Relaxed structures: Pb2TiSnO6

In Pb2TiSnO6, a fraction x of the Pb atoms was replaced by Ba. Every composition used one cell of 10 atoms with 2 of these sites, and the atoms and the lattice relaxed.

Pb2TiSnO6 (I4mm), relaxed in PBE (VASP):
{"group": "I4mm", "cell": {"a": 5.486, "c": 9.904}, "sites": [["O", "2a", 0, 0, 0.0061], ["O", "2a", 0, 0, 0.4691], ["O", "8c", 0.2477, 0.2477, 0.2388], ["Pb", "4b", 0, 0.5, 0.0789], ["Sn", "2a", 0, 0, 0.8083], ["Ti", "2a", 0, 0, 0.2939]]}

Pb2TiSnO6 (I4mm), relaxed in vdW-DF (SIESTA):
{"group": "I4mm", "cell": {"a": 5.562, "c": 10.112}, "sites": [["O", "2a", 0, 0, 0.0058], ["O", "2a", 0, 0, 0.468], ["O", "8c", 0.2464, 0.2464, 0.2392], ["Pb", "4b", 0, 0.5, 0.0778], ["Sn", "2a", 0, 0, 0.8089], ["Ti", "2a", 0, 0, 0.2952]]}

BaPbTiSnO6 (Imm2), relaxed in vdW-DF (SIESTA):
{"group": "Imm2", "cell": {"a": 5.591, "b": 5.652, "c": 10.049}, "sites": [["Ba", "2b", 0, 0.5, 0.9478], ["O", "2a", 0, 0, 0.5296], ["O", "2a", 0, 0, 0.9956], ["O", "8e", 0.249, 0.2417, 0.7555], ["Pb", "2b", 0, 0.5, 0.4152], ["Sn", "2a", 0, 0, 0.1946], ["Ti", "2a", 0, 0, 0.705]]}
